Relaxed structures: Ir2Ni2SiGe3

Hydrostatic pressure was applied to Ir2Ni2SiGe3. The atoms and the lattice relaxed at each pressure.

Ir2Ni2SiGe3 (Pm), at 4 GPa, relaxed in PBEsol (GPAW):
{"group": "Pm", "cell": {"a": 5.398, "b": 3.428, "c": 5.912, "beta": 90.25}, "sites": [["Ge", "1a", 0.1819, 0, 0.5946], ["Ge", "1a", 0.6849, 0, 0.9054], ["Ge", "1b", 0.316, 0.5, 0.0666], ["Ir", "1a", 0.0029, 0, 0.1982], ["Ir", "1a", 0.5106, 0, 0.3155], ["Ni", "1b", 0.4992, 0.5, 0.6881], ["Ni", "1b", 0.989, 0.5, 0.8032], ["Si", "1b", 0.8154, 0.5, 0.4284]]}

Ir2Ni2SiGe3 (Pm), at 8 GPa, relaxed in PBEsol (GPAW):
{"group": "Pm", "cell": {"a": 5.397, "b": 3.37, "c": 5.898, "beta": 90.25}, "sites": [["Ge", "1a", 0.1809, 0, 0.593], ["Ge", "1a", 0.6839, 0, 0.9068], ["Ge", "1b", 0.317, 0.5, 0.0635], ["Ir", "1a", 0.0035, 0, 0.1962], ["Ir", "1a", 0.5114, 0, 0.3171], ["Ni", "1b", 0.4983, 0.5, 0.688], ["Ni", "1b", 0.9881, 0.5, 0.8037], ["Si", "1b", 0.8169, 0.5, 0.4317]]}

Ir2Ni2SiGe3 (Pm), at 12 GPa, relaxed in PBEsol (GPAW):
{"group": "Pm", "cell": {"a": 5.392, "b": 3.321, "c": 5.885, "beta": 90.26}, "sites": [["Ge", "1a", 0.1803, 0, 0.5919], ["Ge", "1a", 0.6833, 0, 0.9079], ["Ge", "1b", 0.3177, 0.5, 0.0609], ["Ir", "1a", 0.0039, 0, 0.1949], ["Ir", "1a", 0.5119, 0, 0.3181], ["Ni", "1b", 0.4975, 0.5, 0.6879], ["Ni", "1b", 0.9875, 0.5, 0.8041], ["Si", "1b", 0.8178, 0.5, 0.4344]]}

Ir2Ni2SiGe3 (Pm), at 16 GPa, relaxed in PBEsol (GPAW):
{"group": "Pm", "cell": {"a": 5.38, "b": 3.286, "c": 5.865, "beta": 90.27}, "sites": [["Ge", "1a", 0.1799, 0, 0.5914], ["Ge", "1a", 0.6828, 0, 0.9083], ["Ge", "1b", 0.3184, 0.5, 0.0592], ["Ir", "1a", 0.0043, 0, 0.194], ["Ir", "1a", 0.5123, 0, 0.3186], ["Ni", "1b", 0.4968, 0.5, 0.6876], ["Ni", "1b", 0.9869, 0.5, 0.8046], ["Si", "1b", 0.8187, 0.5, 0.4362]]}
